Relaxed structures: PtSi

In PtSi, one Pt atom in 16 was replaced by Mg or W. All runs used one cell of 32 atoms, in which the atoms and the lattice relaxed.

Mg substituting for Pt in PtSi (Pnma), 1 in 16, relaxed in r2SCAN:
32
Lattice="-5.6064 0 -6.012 5.5942 0 -6.0002 5.6003 -7.2107 0.0059" pbc="T T T"
Si 1.801 -2.715 -11.512
Pt -0.045 -0.887 -10.843
Pt 2.779 -4.468 -10.041
Si 4.594 -6.309 -9.441
Si 0.968 -4.519 -8.513
Si 6.516 -4.412 -8.544
Si 0.916 -0.996 -8.55
Mg 8.321 -6.309 -8.034
Pt 2.842 -6.309 -7.764
Pt 2.828 -2.562 -7.81
Pt 5.756 -6.309 -7.212
Pt 0.023 -2.739 -7.168
Pt 5.623 -2.669 -7.162
Si 3.792 -4.449 -6.5
Si -1.809 -0.959 -6.506
Si 3.751 -0.837 -6.376
Si 1.762 -6.309 -5.527
Si 7.538 -6.309 -5.529
Si 1.807 -2.693 -5.506
Pt 5.613 -4.481 -4.888
Pt 0.012 -0.927 -4.894
Pt -0.038 -4.521 -4.837
Pt 2.757 -4.538 -4.192
Pt -2.844 -0.87 -4.198
Pt 2.785 -0.94 -4.034
Si 4.701 -6.309 -3.615
Si -1.02 -2.668 -3.496
Si 4.58 -2.74 -3.49
Si 0.974 -0.889 -2.507
Pt 2.834 -2.846 -1.804
Pt 5.535 -6.309 -1.238
Si 3.757 -4.571 -0.37

Mg substituting for Pt in PtSi (Pnma), 1 in 16, relaxed in PBEsol:
32
Lattice="-5.5741 0 -5.9831 5.5575 0 -5.9672 5.5658 -7.2044 0.008" pbc="T T T"
Si 1.788 -2.712 -11.441
Pt -0.025 -0.887 -10.8
Pt 2.777 -4.466 -9.983
Si 4.564 -6.304 -9.409
Si 0.963 -4.513 -8.454
Si 6.465 -4.404 -8.491
Si 0.899 -0.999 -8.499
Mg 8.249 -6.304 -7.989
Pt 2.783 -2.568 -7.78
Pt 2.8 -6.304 -7.737
Pt 5.687 -6.304 -7.164
Pt -0.004 -2.74 -7.117
Pt 5.562 -2.663 -7.109
Si 3.769 -4.449 -6.481
Si -1.797 -0.954 -6.489
Si 3.728 -0.84 -6.358
Si 1.757 -6.304 -5.488
Si 7.471 -6.304 -5.478
Si 1.796 -2.692 -5.466
Pt 5.594 -4.483 -4.869
Pt 0.028 -0.921 -4.877
Pt -0.017 -4.516 -4.825
Pt 2.764 -4.535 -4.159
Pt -2.802 -0.869 -4.167
Pt 2.786 -0.937 -4.008
Si 4.669 -6.304 -3.592
Si -1.013 -2.665 -3.489
Si 4.553 -2.739 -3.481
Si 0.972 -0.89 -2.479
Pt 2.792 -2.835 -1.805
Pt 5.49 -6.304 -1.21
Si 3.737 -4.564 -0.382

Mg substituting for Pt in PtSi (Pnma), 1 in 16, relaxed in HSE06:
32
Lattice="-5.5835 0 -5.9887 5.572 0 -5.9775 5.5777 -7.1914 0.0056" pbc="T T T"
Si 1.799 -2.707 -11.464
Pt -0.042 -0.881 -10.809
Pt 2.775 -4.459 -9.995
Si 4.577 -6.292 -9.411
Si 0.968 -4.505 -8.473
Si 6.482 -4.397 -8.505
Si 0.905 -0.996 -8.511
Mg 8.277 -6.292 -8.008
Pt 2.809 -2.562 -7.792
Pt 2.825 -6.292 -7.744
Pt 5.709 -6.292 -7.174
Pt 0.016 -2.735 -7.13
Pt 5.594 -2.658 -7.124
Si 3.777 -4.437 -6.48
Si -1.801 -0.957 -6.485
Si 3.732 -0.835 -6.361
Si 1.766 -6.292 -5.501
Si 7.505 -6.292 -5.506
Si 1.805 -2.686 -5.481
Pt 5.601 -4.471 -4.876
Pt 0.023 -0.922 -4.881
Pt -0.037 -4.512 -4.826
Pt 2.751 -4.524 -4.172
Pt -2.827 -0.869 -4.178
Pt 2.781 -0.934 -4.011
Si 4.686 -6.292 -3.598
Si -1.015 -2.66 -3.491
Si 4.563 -2.734 -3.486
Si 0.974 -0.888 -2.49
Pt 2.815 -2.832 -1.809
Pt 5.527 -6.292 -1.219
Si 3.738 -4.558 -0.378

W substituting for Pt in PtSi (Pnma), 1 in 16, relaxed in r2SCAN:
32
Lattice="-5.5968 0 -6.0223 5.609 0 -6.0339 5.6029 -7.1331 -0.0058" pbc="T T T"
Si 1.818 -2.698 -11.595
Pt -0.053 -0.884 -10.857
Pt 2.783 -4.438 -10.163
Si 4.567 -6.241 -9.506
Si 6.625 -4.489 -8.561
Si 1.022 -0.86 -8.555
Si 1.023 -4.442 -8.539
W 8.383 -6.241 -7.942
Pt 2.855 -2.541 -7.885
Pt 2.817 -6.241 -7.843
Pt 5.569 -6.241 -7.205
Pt 5.647 -2.703 -7.199
Pt 0.044 -2.647 -7.193
Si 3.81 -4.404 -6.531
Si -1.793 -0.946 -6.525
Si 3.799 -0.81 -6.471
Si 7.493 -6.241 -5.607
Si 1.811 -2.651 -5.567
Si 1.794 -6.241 -5.523
Pt 5.617 -4.495 -4.854
Pt -0.059 -4.465 -4.828
Pt 0.014 -0.855 -4.848
Pt 2.77 -4.431 -4.275
Pt -2.833 -0.918 -4.269
Pt 2.777 -0.912 -4.135
Si 4.583 -6.241 -3.512
Si 4.63 -2.702 -3.503
Si -0.973 -2.648 -3.498
Si 1.017 -0.908 -2.511
Pt 2.849 -2.809 -1.857
Pt 5.646 -6.241 -1.191
Si 3.792 -4.539 -0.443

W substituting for Pt in PtSi (Pnma), 1 in 16, relaxed in PBEsol:
32
Lattice="-5.5616 0 -5.9908 5.574 0 -6.0025 5.5678 -7.1321 -0.0058" pbc="T T T"
Si 1.804 -2.701 -11.523
Pt -0.029 -0.89 -10.816
Pt 2.787 -4.441 -10.102
Si 4.543 -6.241 -9.474
Si 6.575 -4.486 -8.51
Si 1.018 -4.441 -8.483
Si 1.008 -0.863 -8.504
W 8.32 -6.241 -7.903
Pt 2.812 -2.561 -7.852
Pt 2.784 -6.241 -7.808
Pt 5.517 -6.241 -7.161
Pt 5.587 -2.7 -7.152
Pt 0.02 -2.649 -7.146
Si 3.782 -4.409 -6.504
Si -1.786 -0.94 -6.498
Si 3.775 -0.82 -6.453
Si 7.445 -6.241 -5.57
Si 1.785 -6.241 -5.474
Si 1.798 -2.648 -5.526
Pt -0.035 -4.459 -4.819
Pt 5.601 -4.498 -4.84
Pt 0.033 -0.851 -4.834
Pt 2.775 -4.423 -4.236
Pt -2.793 -0.926 -4.231
Pt 2.781 -0.908 -4.105
Si 4.558 -6.241 -3.499
Si 4.6 -2.702 -3.497
Si -0.968 -2.647 -3.491
Si 1.011 -0.909 -2.487
Pt 2.806 -2.788 -1.855
Pt 5.599 -6.241 -1.175
Si 3.768 -4.53 -0.456

W substituting for Pt in PtSi (Pnma), 1 in 16, relaxed in HSE06:
32
Lattice="-5.5881 0 -6.0055 5.597 0 -6.0139 5.5926 -7.0912 -0.0042" pbc="T T T"
Si 1.81 -2.683 -11.561
Pt -0.057 -0.878 -10.83
Pt 2.782 -4.404 -10.123
Si 4.555 -6.205 -9.476
Si 6.602 -4.467 -8.535
Si 1.025 -4.414 -8.506
Si 1.01 -0.851 -8.53
W 8.361 -6.205 -7.92
Pt 2.839 -2.515 -7.87
Pt 2.804 -6.205 -7.827
Pt 5.544 -6.205 -7.178
Pt 5.626 -2.689 -7.167
Pt 0.034 -2.63 -7.163
Si 3.797 -4.375 -6.512
Si -1.795 -0.944 -6.508
Si 3.794 -0.804 -6.454
Si 7.479 -6.205 -5.586
Si 1.806 -2.635 -5.552
Si 1.795 -6.205 -5.501
Pt 5.617 -4.479 -4.842
Pt -0.061 -4.441 -4.82
Pt 0.025 -0.84 -4.838
Pt 2.768 -4.402 -4.259
Pt -2.825 -0.916 -4.255
Pt 2.778 -0.915 -4.114
Si 4.575 -6.205 -3.494
Si 4.623 -2.692 -3.494
Si -0.969 -2.627 -3.49
Si 1.02 -0.905 -2.497
Pt 2.834 -2.803 -1.86
Pt 5.639 -6.205 -1.172
Si 3.789 -4.514 -0.444
